Relaxed structures: MgHgS2

Films of MgHgS2 with (100) faces were cut to different thicknesses. Each has the bulk's composition, and bare surfaces. Indices refer to the conventional cell of the ordered crystal (Pna21). On the hexagonal axes of the simpler crystal in which Mg and Hg aren't told apart, (100) is of the type {10-10}. The in-plane lattice was held at the bulk's, and all atoms relaxed.

The (100) surface of MgHgS2 (Pna21), 3.5 Å film, relaxed in HSE06:
8
Lattice="8.1705 0 0 0 6.6765 0 0 0 14.2491" pbc="T T F"
S 5.103 0.928 6.215
S 0.962 1.039 6.416
Mg 7.123 6.553 6.919
Hg 3.021 6.474 6.986
Hg 5.149 3.136 7.263
Mg 1.047 3.214 7.33
S 7.208 4.377 7.833
S 3.067 4.266 8.034

The (100) surface of MgHgS2 (Pna21), 3.5 Å film, relaxed in PBEsol:
8
Lattice="8.118 0 0 0 6.6452 0 0 0 14.2491" pbc="T T F"
S 5.044 0.928 6.19
S 0.954 1.037 6.373
Mg 7.062 6.528 6.93
Hg 2.98 6.431 6.992
Hg 5.138 3.108 7.258
Mg 1.056 3.205 7.319
S 7.164 4.359 7.876
S 3.074 4.25 8.059

The (100) surface of MgHgS2 (Pna21), 3.5 Å film, relaxed in r2SCAN:
8
Lattice="8.1695 0 0 0 6.6851 0 0 0 14.2491" pbc="T T F"
S 5.093 0.921 6.186
S 0.963 1.051 6.427
Mg 7.118 6.571 6.911
Hg 3.017 6.47 7.006
Hg 5.153 3.127 7.243
Mg 1.052 3.228 7.338
S 7.207 4.393 7.822
S 3.077 4.264 8.063

The (100) surface of MgHgS2 (Pna21), 7.1 Å film, relaxed in HSE06:
16
Lattice="8.1705 0 0 0 6.6765 0 0 0 17.789" pbc="T T F"
S 5.188 0.79 6.275
S 0.885 0.949 6.319
Hg 5.189 3.042 7.148
Hg 3.004 0.104 7.22
Mg 1.009 3.13 7.191
Mg 7.155 0.082 7.526
S 7.203 4.322 7.836
S 3.049 4.215 7.874
S 7.134 0.877 9.915
S 3.118 0.984 9.953
Mg 3.069 3.421 10.263
Hg 7.089 3.442 10.569
Hg 1.103 6.38 10.641
Mg 5.094 6.468 10.598
S 1.103 4.129 11.515
S 4.971 4.287 11.47

The (100) surface of MgHgS2 (Pna21), 7.1 Å film, relaxed in PBEsol:
16
Lattice="8.118 0 0 0 6.6452 0 0 0 17.789" pbc="T T F"
S 5.132 0.784 6.267
S 0.895 0.944 6.283
Hg 5.152 3 7.191
Hg 2.971 0.115 7.294
Mg 1.013 3.088 7.254
Mg 7.115 0.101 7.508
S 3.048 4.215 7.906
S 7.148 4.309 7.87
S 7.107 0.892 9.883
S 3.089 0.987 9.919
Mg 3.056 3.424 10.281
Hg 7.03 3.438 10.495
Mg 5.072 6.41 10.535
Hg 1.093 6.323 10.598
S 1.073 4.107 11.522
S 4.954 4.266 11.506

The (100) surface of MgHgS2 (Pna21), 7.1 Å film, relaxed in r2SCAN:
16
Lattice="8.1695 0 0 0 6.6851 0 0 0 17.789" pbc="T T F"
S 5.187 0.781 6.266
S 0.878 0.956 6.311
Hg 2.996 0.116 7.23
Hg 5.193 3.025 7.17
Mg 1.012 3.134 7.196
Mg 7.154 0.084 7.526
S 7.208 4.336 7.836
S 3.049 4.223 7.884
S 7.134 0.881 9.905
S 3.123 0.993 9.953
Mg 3.069 3.427 10.263
Hg 7.081 3.458 10.559
Hg 1.108 6.368 10.619
Mg 5.097 6.477 10.593
S 1.103 4.123 11.523
S 4.963 4.299 11.478

The (100) surface of MgHgS2 (Pna21), 10.6 Å film, relaxed in HSE06:
24
Lattice="8.1705 0 0 0 6.6765 0 0 0 21.329" pbc="T T F"
S 5.199 0.718 6.281
S 0.882 0.866 6.366
Hg 5.126 2.982 7.091
Mg 1.025 3.077 7.124
Hg 3.021 0.106 7.319
Mg 7.139 0.051 7.606
S 7.2 4.263 7.741
S 3.043 4.183 7.827
S 7.08 0.861 9.96
S 3.138 0.981 9.957
Mg 3.1 3.427 10.193
Hg 7.097 3.437 10.263
Hg 1.074 0.099 11.066
Mg 5.071 0.089 11.136
S 1.091 4.199 11.369
S 5.033 4.319 11.372
S 5.128 0.844 13.502
S 0.971 0.924 13.588
Mg 1.031 3.389 13.723
Hg 5.15 3.444 14.01
Hg 3.045 6.32 14.238
Mg 7.146 6.415 14.205
S 2.971 4.056 15.048
S 7.289 4.205 14.963

The (100) surface of MgHgS2 (Pna21), 10.6 Å film, relaxed in PBEsol:
24
Lattice="8.118 0 0 0 6.6452 0 0 0 21.329" pbc="T T F"
S 5.156 0.709 6.285
S 0.876 0.847 6.342
Hg 5.082 2.943 7.149
Mg 1.03 3.031 7.185
Hg 2.991 0.114 7.355
Mg 7.095 0.06 7.618
S 7.147 4.243 7.762
S 3.036 4.186 7.858
S 3.099 0.981 9.929
S 7.044 0.871 9.961
Mg 3.088 3.423 10.21
Hg 7.053 3.427 10.242
Hg 1.065 0.105 11.087
Mg 5.03 0.1 11.119
S 1.074 4.193 11.368
S 5.019 4.303 11.4
S 5.082 0.863 13.471
S 0.971 0.921 13.567
Mg 1.023 3.382 13.711
Hg 5.127 3.436 13.974
Mg 7.088 6.354 14.144
Hg 3.036 6.265 14.18
S 2.962 4.032 15.044
S 7.242 4.169 14.987

The (100) surface of MgHgS2 (Pna21), 10.6 Å film, relaxed in r2SCAN:
24
Lattice="8.1695 0 0 0 6.6851 0 0 0 21.329" pbc="T T F"
S 5.213 0.71 6.27
S 0.875 0.872 6.359
Hg 5.116 2.965 7.118
Mg 1.025 3.081 7.134
Hg 3.022 0.12 7.304
Mg 7.144 0.043 7.609
S 7.202 4.271 7.745
S 3.04 4.196 7.836
S 7.074 0.859 9.954
S 3.147 0.993 9.95
Mg 3.099 3.435 10.195
Hg 7.088 3.439 10.275
Hg 1.081 0.096 11.054
Mg 5.07 0.093 11.135
S 1.095 4.201 11.375
S 5.023 4.335 11.379
S 5.129 0.854 13.493
S 0.968 0.929 13.584
Mg 1.026 3.385 13.72
Hg 5.147 3.462 14.025
Hg 3.053 6.308 14.211
Mg 7.144 6.424 14.195
S 7.295 4.215 14.97
S 2.956 4.052 15.059

The (100) surface of MgHgS2 (Pna21), 14.2 Å film, relaxed in HSE06:
32
Lattice="8.1705 0 0 0 6.6765 0 0 0 24.869" pbc="T T F"
S 5.19 0.685 6.293
S 0.891 0.834 6.368
Hg 5.116 2.958 7.071
Mg 1.021 3.06 7.071
Hg 3.019 0.099 7.382
Mg 7.142 0.036 7.608
S 7.197 4.243 7.698
S 3.033 4.155 7.804
S 7.089 0.825 9.966
S 3.143 0.941 9.992
Mg 3.075 3.385 10.157
Hg 7.148 3.384 10.192
Hg 1.072 0.095 11.152
Mg 5.092 0.082 11.187
S 1.091 4.188 11.344
S 5.045 4.298 11.271
S 5.176 0.85 13.525
S 0.96 0.959 13.598
Mg 1.007 3.42 13.682
Hg 5.157 3.433 13.717
Hg 3.063 0.046 14.677
Mg 7.16 0.047 14.712
S 3.004 4.163 14.903
S 7.228 4.279 14.877
S 7.118 0.816 17.065
S 3.112 0.904 17.171
Mg 3.056 3.375 17.261
Hg 7.104 3.438 17.487
Hg 1.031 6.296 17.798
Mg 5.107 6.399 17.798
S 4.977 4.172 18.501
S 1.104 4.023 18.576

The (100) surface of MgHgS2 (Pna21), 14.2 Å film, relaxed in PBEsol:
32
Lattice="8.118 0 0 0 6.6452 0 0 0 24.869" pbc="T T F"
S 5.147 0.675 6.302
S 0.887 0.808 6.355
Hg 5.071 2.919 7.135
Mg 1.022 3.016 7.129
Hg 2.992 0.108 7.425
Mg 7.095 0.044 7.63
S 7.143 4.222 7.722
S 3.022 4.156 7.836
S 7.053 0.832 9.978
S 3.117 0.936 9.978
Mg 3.062 3.377 10.176
Hg 7.105 3.375 10.18
Hg 1.067 0.094 11.157
Mg 5.058 0.088 11.192
S 1.076 4.182 11.349
S 5.029 4.279 11.293
S 5.135 0.859 13.52
S 0.97 0.957 13.576
Mg 0.999 3.411 13.678
Hg 5.126 3.416 13.712
Hg 3.046 0.053 14.689
Mg 7.121 0.055 14.693
S 2.994 4.155 14.891
S 7.176 4.259 14.891
S 7.081 0.834 17.033
S 3.084 0.9 17.147
Mg 3.036 3.367 17.239
Hg 7.051 3.43 17.444
Hg 1.012 6.241 17.735
Mg 5.081 6.339 17.74
S 4.946 4.13 18.514
S 1.088 3.998 18.567

The (100) surface of MgHgS2 (Pna21), 14.2 Å film, relaxed in r2SCAN:
32
Lattice="8.1695 0 0 0 6.6851 0 0 0 24.869" pbc="T T F"
S 5.201 0.676 6.28
S 0.885 0.839 6.361
Hg 5.106 2.941 7.098
Mg 1.021 3.065 7.08
Hg 3.02 0.112 7.372
Mg 7.145 0.028 7.608
S 7.198 4.251 7.702
S 3.029 4.167 7.814
S 7.081 0.821 9.958
S 3.153 0.953 9.988
Mg 3.076 3.394 10.161
Hg 7.142 3.385 10.203
Hg 1.077 0.094 11.136
Mg 5.092 0.081 11.186
S 5.037 4.311 11.278
S 1.095 4.193 11.351
S 5.18 0.851 13.518
S 0.953 0.968 13.591
Mg 1.007 3.423 13.683
Hg 5.161 3.437 13.733
Hg 3.057 0.042 14.666
Mg 7.16 0.051 14.708
S 2.997 4.164 14.911
S 7.238 4.295 14.881
S 7.113 0.824 17.055
S 3.113 0.908 17.167
Mg 3.06 3.371 17.261
Hg 7.105 3.454 17.497
Hg 1.021 6.283 17.771
Mg 5.105 6.407 17.789
S 4.97 4.182 18.508
S 1.116 4.019 18.589
